Relaxed structures: MgCdI4

One point defect at a time was put into a sheet of MgCdI4: I vacancy (next to 2 Cd and 1 Mg); I vacancy (next to 1 Cd and 2 Mg); Mg-on-Cd antisite. The perfect cell has 36 atoms. Its lattice was held, and the atoms relaxed.

A sheet of MgCdI4, relaxed in PBEsol:
36
Lattice="12.5238 7.2348 0 -12.5238 7.2348 0 0 0 16.4285" pbc="T T F"
I -8.349 4.862 6.52
I -4.175 4.862 6.52
I 0 4.862 6.52
I 4.175 4.862 6.52
I 8.349 4.862 6.52
I -10.436 8.398 6.534
I -6.262 8.398 6.534
I -2.087 8.398 6.534
I 2.087 8.398 6.534
I 6.262 8.398 6.534
I 10.436 8.398 6.534
I 0 12.097 6.52
Mg 0 0 8.214
Cd -6.262 3.617 8.214
Cd -2.087 3.617 8.214
Cd 2.087 3.617 8.214
Cd 6.262 3.617 8.214
Mg -8.349 7.235 8.214
Mg -4.175 7.235 8.214
Mg 0 7.235 8.214
Mg 4.175 7.235 8.214
Mg 8.349 7.235 8.214
Cd -2.087 10.852 8.214
Cd 2.087 10.852 8.214
I 0 2.373 9.909
I -10.436 6.072 9.895
I -6.262 6.072 9.895
I -2.087 6.072 9.895
I 2.087 6.072 9.895
I 6.262 6.072 9.895
I 10.436 6.072 9.895
I -8.349 9.608 9.909
I -4.175 9.608 9.909
I 0 9.608 9.909
I 4.175 9.608 9.909
I 8.349 9.608 9.909

A neutral I vacancy (next to 2 Cd and 1 Mg) in a sheet of MgCdI4, 36-atom cell, relaxed in PBEsol:
35
Lattice="12.5238 7.2348 0 -12.5238 7.2348 0 0 0 16.4285" pbc="T T F"
I -8.357 4.894 6.472
I -4.105 4.854 6.504
I 4.105 4.854 6.504
I 8.357 4.894 6.472
I -2.015 8.347 6.529
I 2.015 8.347 6.529
I -10.43 8.425 6.532
I -6.248 8.369 6.5
I 6.248 8.369 6.5
I 10.43 8.425 6.532
I 0 12.131 6.505
Mg 0 0.002 8.197
Mg -8.318 7.214 8.199
Mg -4.164 7.228 8.172
Mg 4.164 7.228 8.172
Mg 8.318 7.214 8.199
Cd -6.216 10.836 8.171
Cd 6.216 10.836 8.171
Cd -2.096 10.904 8.208
Cd 2.096 10.904 8.208
Cd -2.312 3.482 8.382
Cd 2.312 3.482 8.382
Mg 0 7.553 8.394
I 0 2.406 9.846
I -2.009 6.063 9.807
I 2.009 6.063 9.807
I -6.22 6.045 9.862
I 6.22 6.045 9.862
I -10.422 6.14 9.891
I 10.422 6.14 9.891
I -4.122 9.557 9.882
I 4.122 9.557 9.882
I -8.202 9.507 10.006
I 8.202 9.507 10.006
I 0 9.757 10.047

A neutral I vacancy (next to 1 Cd and 2 Mg) in a sheet of MgCdI4, 36-atom cell, relaxed in PBEsol:
35
Lattice="12.5238 7.2348 0 -12.5238 7.2348 0 0 0 16.4285" pbc="T T F"
I -4.176 4.894 6.498
I 0.041 4.864 6.519
I 4.134 4.864 6.519
I 8.351 4.894 6.498
I -8.345 4.97 6.5
I -6.283 8.348 6.542
I 10.457 8.348 6.542
I -2.088 8.374 6.485
I 2.087 8.374 6.493
I 6.262 8.374 6.485
I -0.004 12.205 6.5
Cd 2.087 10.844 8.147
Cd -2.107 3.629 8.194
Cd 6.281 3.629 8.194
Mg -4.128 7.225 8.214
Mg 8.303 7.225 8.214
Mg -0.007 7.272 8.188
Mg 4.182 7.272 8.188
Cd -2.123 10.816 8.184
Cd 6.298 10.816 8.184
Cd 2.087 3.889 8.385
Mg -8.059 7.073 8.388
Mg 12.234 7.073 8.388
I 0.051 2.298 9.803
I -10.436 6.172 9.756
I -8.4 9.533 9.803
I -2.038 6.089 9.888
I 6.212 6.089 9.888
I -4.201 9.552 9.909
I -0.01 9.632 9.875
I 4.185 9.632 9.875
I 8.375 9.552 9.909
I -6.112 5.999 10.025
I 10.287 5.999 10.025
I 2.087 6.246 9.995

A neutral Mg-on-Cd antisite in a sheet of MgCdI4, 36-atom cell, relaxed in PBEsol:
36
Lattice="12.5238 7.2348 0 -12.5238 7.2348 0 0 0 16.4285" pbc="T T F"
I 0.042 4.837 6.536
I 4.132 4.837 6.536
I -8.351 4.871 6.523
I -4.169 4.86 6.522
I 8.344 4.86 6.522
I -6.263 8.4 6.536
I -2.082 8.393 6.536
I 2.087 8.396 6.536
I 6.257 8.393 6.536
I 10.438 8.4 6.536
I 0.002 12.105 6.523
I 2.087 1.215 6.553
Mg 0.006 0.012 8.216
Cd -6.263 3.617 8.214
Cd -2.077 3.617 8.214
Mg 2.087 3.617 8.214
Cd 6.252 3.617 8.214
Mg -8.355 7.247 8.216
Mg -4.175 7.235 8.214
Mg 0.006 7.222 8.212
Mg 4.169 7.222 8.212
Mg 8.349 7.235 8.214
Cd -2.086 10.852 8.214
Cd 2.087 10.852 8.214
I 0.042 2.398 9.892
I 4.132 2.398 9.892
I 2.087 6.02 9.875
I -10.436 6.074 9.893
I -6.267 6.077 9.893
I -2.086 6.07 9.892
I 6.26 6.07 9.892
I 10.441 6.077 9.893
I -4.18 9.61 9.906
I 0.002 9.599 9.905
I 4.173 9.599 9.905
I 8.354 9.61 9.906
